Orthorhombic PbZnSn2Se4 from first principles

PbZnSn2Se4 was modelled from PbCdSn2Se4 (Pmmm; itself made from PbSnTe2 by substitution) by replacing Cd by Zn.

The geometry is from r2SCAN (our DFT code, 500 eV cutoff) under symmetry constraints. Values from PBEsol (our DFT code) and the machine-learned potential MACE-MPA-0 follow a separate relaxation.

Computing times, on virtual CPUs of a shared AMD EPYC server
Method | k-points | One run
r2SCAN (our DFT code) | 9×6×4 | 93 s on 1 CPU
r2SCAN (VASP) | 9×6×4 | not given
PBEsol (our DFT code) | 9×6×4 | 66 s on 1 CPU
TM (VASP) | 9×6×4 | not given
r2SCAN+rVV10 (our DFT code) | 9×6×4 | 75 s on 1 CPU
HISS (our DFT code) | 5×4×3 | 89 s on 2 CPUs
HSE06 (VASP) | 8×6×4 | not given
MACE-MPA-0 | n/a | under 1 s on 1 CPU
One run is the wall time to compute the 8-atom cell from scratch, at fixed geometry with those k-points, plus any analysis of its bands, orbitals and charges, which differs between methods. HSE06 (VASP) takes its exact exchange from every second k-point along each axis.

A machine-learned potential finds that this structure, once disturbed, distorts and gains at least 31 meV per atom.

The crystal is orthorhombic (Pmmm). Its primitive cell in POSCAR format:
PbZnSn2Se4
1.0
4.0774 0 0
0 5.9873 0
0 0 8.3994
Se Zn Sn Pb
4 1 2 1
Direct
0 0.5 0
0.5 0 0.214
0 0.5 0.5
0.5 0 0.786
0 0 0
0.5 0.5 0.2414
0.5 0.5 0.7586
0 0 0.5

Zn has 6 Se at 2.72 to 2.99 Å; Sn has 6 Se at 2.88 to 3.00 Å; Pb has 6 Se at 2.99 to 3.15 Å.

Property | r2SCAN | PBEsol | MACE-MPA-0
Formation energy (eV/atom) | −0.463 | −0.422 | −0.430
Volume per atom (Å³) | 25.63 | 24.78 | 26.10
Bulk modulus (GPa) | n/a | 59 | 50
Shear modulus (GPa) | n/a | 26 | 14
Debye temperature from elasticity (K) | n/a | 221 | 165
Highest TO phonon at Γ (cm⁻¹) | n/a | 153 | 152

It has no band gap in r2SCAN. It has none in HSE06 either.

At 0 K, PBEsol finds it unstable, with imaginary vibration at the zone centre (down to 92i cm⁻¹).